Relaxed structures: AuAgIn

One point defect at a time was put into AuAgIn: Ag vacancy; In vacancy; Ag-on-Au antisite. The perfect cell has 27 atoms. Its lattice was held, and the atoms relaxed.

AuAgIn (I4mm), relaxed in r2SCAN:
{"group": "I4mm", "cell": {"a": 3.629, "c": 8.744}, "sites": [["Ag", "2a", 0, 0, 0.0006], ["Au", "2a", 0, 0, 0.3367], ["In", "2a", 0, 0, 0.6707]]}

AuAgIn (I4mm), relaxed in PBEsol:
{"group": "I4mm", "cell": {"a": 3.572, "c": 8.729}, "sites": [["Ag", "2a", 0, 0, 0.0003], ["Au", "2a", 0, 0, 0.3374], ["In", "2a", 0, 0, 0.6702]]}

AuAgIn (I4mm), relaxed in r2SCAN+D3(BJ):
{"group": "I4mm", "cell": {"a": 3.586, "c": 8.744}, "sites": [["Ag", "2a", 0, 0, 0.0008], ["Au", "2a", 0, 0, 0.3368], ["In", "2a", 0, 0, 0.6705]]}

A neutral Ag vacancy in AuAgIn (I4mm), 27-atom cell, relaxed in r2SCAN:
{"group": "I4mm", "cell": {"a": 10.888, "c": 8.744}, "sites": [["Ag", "8c", 0.1415, 0.1415, 0.4913], ["Ag", "8d", 0, 0.3426, 0.004], ["Au", "2a", 0, 0, 0.7042], ["Au", "8c", 0.183, 0.183, 0.1629], ["Au", "8d", 0, 0.3246, 0.6681], ["In", "2a", 0, 0, 0.2129], ["In", "8c", 0.1634, 0.1634, 0.8469], ["In", "8d", 0, 0.3305, 0.3296]]}

A neutral Ag vacancy in AuAgIn (I4mm), 27-atom cell, relaxed in PBEsol:
{"group": "I4mm", "cell": {"a": 10.716, "c": 8.729}, "sites": [["Ag", "8c", 0.144, 0.144, 0.4893], ["Ag", "8d", 0, 0.3421, 0.0045], ["Au", "2a", 0, 0, 0.695], ["Au", "8c", 0.1847, 0.1847, 0.162], ["Au", "8d", 0, 0.324, 0.6672], ["In", "2a", 0, 0, 0.2307], ["In", "8c", 0.1616, 0.1616, 0.8486], ["In", "8d", 0, 0.3316, 0.329]]}

A neutral Ag vacancy in AuAgIn (I4mm), 27-atom cell, relaxed in r2SCAN+D3(BJ):
{"group": "I4mm", "cell": {"a": 10.757, "c": 8.744}, "sites": [["Ag", "8c", 0.142, 0.142, 0.4895], ["Ag", "8d", 0, 0.343, 0.0042], ["Au", "2a", 0, 0, 0.7017], ["Au", "8c", 0.184, 0.184, 0.1624], ["Au", "8d", 0, 0.3238, 0.6683], ["In", "2a", 0, 0, 0.217], ["In", "8c", 0.1626, 0.1626, 0.8487], ["In", "8d", 0, 0.331, 0.3291]]}

A neutral In vacancy in AuAgIn (I4mm), 27-atom cell, relaxed in r2SCAN:
{"group": "I4mm", "cell": {"a": 10.888, "c": 8.744}, "sites": [["Ag", "2a", 0, 0, 0.7147], ["Ag", "8c", 0.139, 0.139, 0.154], ["Ag", "8d", 0, 0.3451, 0.6626], ["Au", "2a", 0, 0, 0.3742], ["Au", "8c", 0.1752, 0.1752, 0.8227], ["Au", "8d", 0, 0.3252, 0.3299], ["In", "8c", 0.1701, 0.1701, 0.5028], ["In", "8d", 0, 0.324, 0.9887]]}

A neutral In vacancy in AuAgIn (I4mm), 27-atom cell, relaxed in PBEsol:
{"group": "I4mm", "cell": {"a": 10.716, "c": 8.729}, "sites": [["Ag", "2a", 0, 0, 0.7052], ["Ag", "8c", 0.1432, 0.1432, 0.1555], ["Ag", "8d", 0, 0.3432, 0.6636], ["Au", "2a", 0, 0, 0.365], ["Au", "8c", 0.1743, 0.1743, 0.8229], ["Au", "8d", 0, 0.3264, 0.3301], ["In", "8c", 0.1696, 0.1696, 0.5031], ["In", "8d", 0, 0.3249, 0.99]]}

A neutral In vacancy in AuAgIn (I4mm), 27-atom cell, relaxed in r2SCAN+D3(BJ):
{"group": "I4mm", "cell": {"a": 10.757, "c": 8.744}, "sites": [["Ag", "2a", 0, 0, 0.7122], ["Ag", "8c", 0.1404, 0.1404, 0.1533], ["Ag", "8d", 0, 0.3448, 0.6629], ["Au", "2a", 0, 0, 0.371], ["Au", "8c", 0.1753, 0.1753, 0.8228], ["Au", "8d", 0, 0.3251, 0.3304], ["In", "8c", 0.1699, 0.1699, 0.5039], ["In", "8d", 0, 0.3246, 0.9888]]}

A neutral Ag-on-Au antisite in AuAgIn (I4mm), 27-atom cell, relaxed in r2SCAN:
{"group": "I4mm", "cell": {"a": 10.888, "c": 8.744}, "sites": [["Ag", "2a", 0, 0, 0.3281], ["Ag", "2a", 0, 0, 0.9941], ["Ag", "8c", 0.1646, 0.1646, 0.8319], ["Ag", "8d", 0, 0.3373, 0.3351], ["Au", "8c", 0.1673, 0.1673, 0.495], ["Au", "8d", 0, 0.3284, 0.9982], ["In", "2a", 0, 0, 0.6562], ["In", "8c", 0.1683, 0.1683, 0.1652], ["In", "8d", 0, 0.3337, 0.662]]}

A neutral Ag-on-Au antisite in AuAgIn (I4mm), 27-atom cell, relaxed in PBEsol:
{"group": "I4mm", "cell": {"a": 10.716, "c": 8.729}, "sites": [["Ag", "2a", 0, 0, 0.3299], ["Ag", "2a", 0, 0, 0.9946], ["Ag", "8c", 0.165, 0.165, 0.8321], ["Ag", "8d", 0, 0.3363, 0.3349], ["Au", "8c", 0.1671, 0.1671, 0.4947], ["Au", "8d", 0, 0.3294, 0.997], ["In", "2a", 0, 0, 0.6588], ["In", "8c", 0.1679, 0.1679, 0.1651], ["In", "8d", 0, 0.3337, 0.6624]]}

A neutral Ag-on-Au antisite in AuAgIn (I4mm), 27-atom cell, relaxed in r2SCAN+D3(BJ):
{"group": "I4mm", "cell": {"a": 10.757, "c": 8.744}, "sites": [["Ag", "2a", 0, 0, 0.3284], ["Ag", "2a", 0, 0, 0.9951], ["Ag", "8c", 0.1643, 0.1643, 0.8315], ["Ag", "8d", 0, 0.3374, 0.3349], ["Au", "8c", 0.1673, 0.1673, 0.4947], ["Au", "8d", 0, 0.3284, 0.9982], ["In", "2a", 0, 0, 0.6568], ["In", "8c", 0.1683, 0.1683, 0.1655], ["In", "8d", 0, 0.3336, 0.662]]}
